Relaxed structures: In2GaN3

One point defect at a time was put into In2GaN3: Ga vacancy (site 1 of 2); Ga vacancy (site 2 of 2); H interstitial. The perfect cell has 36 atoms. Its lattice was held, and the atoms relaxed.

A neutral Ga vacancy (site 2 of 2) in In2GaN3 (P3m1), 36-atom cell, relaxed in PBEsol (Quantum ESPRESSO):
{"group": "P31m", "cell": {"a": 5.909, "c": 16.715}, "sites": [["Ga", "1a", 0, 0, 0.6588], ["Ga", "2b", "1/3", "2/3", 0.3319], ["Ga", "2b", "1/3", "2/3", 0.662], ["In", "1a", 0, 0, 0.0005], ["In", "2b", "1/3", "2/3", 0.998], ["In", "3c", 0, 0.6617, 0.4985], ["In", "3c", 0, 0.6687, 0.8242], ["In", "3c", 0, 0.6694, 0.1739], ["N", "1a", 0, 0, 0.2128], ["N", "1a", 0, 0, 0.5416], ["N", "1a", 0, 0, 0.8725], ["N", "2b", "1/3", "2/3", 0.2172], ["N", "2b", "1/3", "2/3", 0.5485], ["N", "2b", "1/3", "2/3", 0.8701], ["N", "3c", 0, 0.5613, 0.378], ["N", "3c", 0, 0.6644, 0.0446], ["N", "3c", 0, 0.669, 0.6951]]}

A neutral H interstitial in In2GaN3 (P3m1), 36-atom cell, relaxed in PBEsol (Quantum ESPRESSO):
37
Lattice="5.1171 2.9544 0 5.1171 -2.9544 0 0 0 -16.7154" pbc="T T T"
In 5.119 -0.968 -16.689
In 3.427 1.963 -16.689
In 6.814 1.965 -16.689
N 5.106 -0.987 -14.558
N 3.404 1.961 -14.558
N 6.808 1.961 -14.559
In 1.694 0.977 -13.792
In 5.106 0.979 -13.78
In 8.516 0.979 -13.792
N 1.682 0.967 -11.616
N 5.095 0.972 -11.612
N 8.502 0.973 -11.616
Ga 5.094 -0.999 -11.086
Ga 8.504 -0.998 -11.086
Ga 6.796 1.954 -11.076
N 5.09 -0.999 -9.149
N 3.385 1.953 -9.149
N 6.789 1.95 -9.124
In 6.795 -1.979 -8.424
In 5.081 0.964 -8.41
In 8.506 0.965 -8.424
N 4.734 0.764 -6.254
N 6.799 -1.929 -6.233
N 8.552 0.943 -6.233
H 5.517 1.215 -5.731
Ga 5.099 -1.132 -5.601
Ga 8.392 -0.927 -5.601
Ga 2.162 -0.721 -5.532
N 1.743 -0.963 -3.715
N 5.122 -1 -3.692
N 8.518 -0.973 -3.692
In 5.122 0.988 -2.94
In 3.427 -1.979 -2.847
In 6.823 -1.951 -2.847
N 5.124 0.989 -0.812
N 3.414 -1.968 -0.74
N 1.708 0.986 -0.74
